Relaxed structures: HfZr3N4

Films of HfZr3N4 with (100) faces were cut to different thicknesses. Each has the bulk's composition, and bare surfaces. Indices refer to the conventional cell of the ordered crystal (Imm2). On the hexagonal axes of the simpler crystal in which Zr and Hf aren't told apart, (100) is of the type {11-20}. The in-plane lattice was held at the bulk's, and all atoms relaxed.

The (100) surface of HfZr3N4 (Imm2), 4.7 Å film, relaxed in r2SCAN:
24
Lattice="10.9395 0 0 0 5.5017 0 0 0 16.1546" pbc="T T F"
Hf 0 1.209 6.607
Zr 5.47 1.219 6.579
N 1.375 2.722 6.605
N 9.564 2.722 6.605
N 4.114 2.775 6.62
N 6.825 2.775 6.62
Zr 2.72 4.289 6.565
Zr 8.219 4.289 6.565
N 1.357 0.012 8.077
N 9.583 0.012 8.077
Zr 2.74 1.779 8.077
Zr 8.2 1.779 8.077
Zr 0 3.72 8.077
Hf 5.47 3.737 8.077
N 4.102 5.489 8.077
N 6.837 5.489 8.077
Hf 0 1.209 9.548
N 1.375 2.722 9.55
N 9.564 2.722 9.55
N 4.114 2.775 9.535
N 6.825 2.775 9.535
Zr 5.47 1.219 9.576
Zr 2.72 4.289 9.59
Zr 8.219 4.289 9.59

The (100) surface of HfZr3N4 (Imm2), 4.7 Å film, relaxed in PBEsol:
24
Lattice="10.8529 0 0 0 5.464 0 0 0 16.1546" pbc="T T F"
Hf 0 1.189 6.613
Zr 5.426 1.188 6.586
N 1.365 2.709 6.611
N 9.488 2.709 6.611
N 4.081 2.752 6.622
N 6.772 2.752 6.622
Zr 2.706 4.277 6.574
Zr 8.147 4.277 6.574
N 1.347 0.011 8.077
N 9.506 0.011 8.077
Zr 2.722 1.76 8.077
Zr 8.131 1.76 8.077
Zr 0 3.703 8.077
Hf 5.426 3.713 8.077
N 4.068 5.45 8.077
N 6.785 5.45 8.077
Hf 0 1.189 9.542
N 1.365 2.709 9.543
N 9.488 2.709 9.543
N 4.081 2.752 9.533
N 6.772 2.752 9.533
Zr 5.426 1.188 9.569
Zr 2.706 4.277 9.581
Zr 8.147 4.277 9.581

The (100) surface of HfZr3N4 (Imm2), 6.3 Å film, relaxed in r2SCAN:
32
Lattice="10.9395 0 0 0 5.5017 0 0 0 17.7319" pbc="T T F"
Zr 2.711 4.287 6.529
Zr 8.229 4.287 6.529
Hf 0 1.176 6.647
Zr 5.47 1.203 6.568
N 1.374 2.725 6.681
N 9.566 2.725 6.681
N 4.105 2.771 6.673
N 6.834 2.771 6.673
N 1.36 0.016 7.938
N 9.579 0.016 7.938
N 4.101 5.493 7.884
N 6.838 5.493 7.884
Zr 2.743 1.802 8.112
Zr 8.196 1.802 8.112
Zr 0 3.714 8.096
Hf 5.47 3.733 8.055
Zr 5.47 0.963 9.636
Zr 2.727 4.553 9.619
Zr 8.213 4.553 9.619
Hf 0 0.982 9.677
N 1.369 2.742 9.848
N 9.571 2.742 9.848
N 4.11 2.767 9.794
N 6.83 2.767 9.794
N 1.365 0.02 11.059
N 9.575 0.02 11.059
Hf 5.47 3.927 11.084
N 4.096 5.476 11.05
N 6.844 5.476 11.05
Zr 2.759 1.536 11.203
Zr 8.181 1.536 11.203
Zr 0 3.954 11.164

The (100) surface of HfZr3N4 (Imm2), 6.3 Å film, relaxed in PBEsol:
32
Lattice="10.8529 0 0 0 5.464 0 0 0 17.7319" pbc="T T F"
Zr 2.694 4.284 6.546
Zr 8.159 4.284 6.546
Hf 0 1.157 6.637
Zr 5.426 1.176 6.573
N 1.363 2.711 6.676
N 4.073 2.75 6.674
N 6.78 2.75 6.674
N 9.49 2.711 6.676
N 4.069 5.455 7.93
N 6.784 5.455 7.93
N 1.349 0.013 7.968
N 9.504 0.013 7.968
Zr 2.721 1.779 8.104
Zr 8.132 1.779 8.104
Zr 0 3.69 8.095
Hf 5.426 3.706 8.067
Zr 5.426 0.958 9.636
Zr 2.706 4.511 9.628
Zr 8.147 4.511 9.628
Hf 0 0.974 9.665
N 1.358 2.723 9.802
N 4.077 2.745 9.764
N 6.776 2.745 9.764
N 9.495 2.723 9.802
N 1.353 0.018 11.058
N 9.5 0.018 11.058
Hf 5.426 3.889 11.095
N 4.063 5.443 11.056
N 6.79 5.443 11.056
Zr 2.732 1.552 11.186
Zr 8.121 1.552 11.186
Zr 0 3.908 11.159

The (100) surface of HfZr3N4 (Imm2), 7.9 Å film, relaxed in r2SCAN:
40
Lattice="10.9395 0 0 0 5.5017 0 0 0 19.3092" pbc="T T F"
Zr 2.72 4.295 6.523
Zr 8.22 4.295 6.523
Hf 0 1.171 6.626
Zr 5.47 1.193 6.58
N 1.382 2.716 6.638
N 9.558 2.716 6.638
N 4.108 2.776 6.653
N 6.832 2.776 6.653
N 4.102 5.492 7.947
N 6.837 5.492 7.947
N 1.36 0.015 7.98
N 9.58 0.015 7.98
Zr 2.742 1.814 8.079
Zr 8.197 1.814 8.079
Zr 0 3.689 8.064
Hf 5.47 3.706 8.068
Hf 0 0.953 9.655
Zr 5.47 0.958 9.655
N 1.361 2.736 9.655
N 9.578 2.736 9.655
N 4.119 2.783 9.655
N 6.82 2.783 9.655
Zr 2.731 4.569 9.655
Zr 8.208 4.569 9.655
Zr 2.742 1.814 11.23
Zr 8.197 1.814 11.23
Zr 0 3.689 11.245
Hf 5.47 3.706 11.241
N 1.36 0.015 11.329
N 9.58 0.015 11.329
N 4.102 5.492 11.362
N 6.837 5.492 11.362
Hf 0 1.171 12.683
Zr 5.47 1.193 12.729
N 1.382 2.716 12.671
N 9.558 2.716 12.671
N 4.108 2.776 12.657
N 6.832 2.776 12.657
Zr 2.72 4.295 12.787
Zr 8.22 4.295 12.787

The (100) surface of HfZr3N4 (Imm2), 7.9 Å film, relaxed in PBEsol:
40
Lattice="10.8529 0 0 0 5.464 0 0 0 19.3092" pbc="T T F"
Zr 2.7 4.289 6.547
Zr 8.153 4.289 6.547
Hf 0 1.153 6.627
Zr 5.426 1.167 6.583
N 1.369 2.705 6.649
N 9.484 2.705 6.649
N 4.08 2.756 6.659
N 6.773 2.756 6.659
N 1.351 0.012 8.006
N 9.502 0.012 8.006
N 4.07 5.453 7.984
N 6.783 5.453 7.984
Zr 2.723 1.793 8.085
Zr 8.13 1.793 8.085
Zr 0 3.669 8.077
Hf 5.426 3.684 8.08
Hf 0 0.939 9.655
Zr 5.426 0.94 9.655
N 1.353 2.718 9.655
N 9.5 2.718 9.655
N 4.084 2.755 9.655
N 6.769 2.755 9.655
Zr 2.712 4.537 9.655
Zr 8.141 4.537 9.655
Zr 2.723 1.793 11.224
Zr 8.13 1.793 11.224
Zr 0 3.669 11.232
Hf 5.426 3.684 11.229
N 1.351 0.012 11.303
N 9.502 0.012 11.303
N 4.07 5.453 11.325
N 6.783 5.453 11.325
N 4.08 2.756 12.65
N 6.773 2.756 12.65
Hf 0 1.153 12.682
Zr 5.426 1.167 12.726
N 1.369 2.705 12.66
N 9.484 2.705 12.66
Zr 2.7 4.289 12.762
Zr 8.153 4.289 12.762
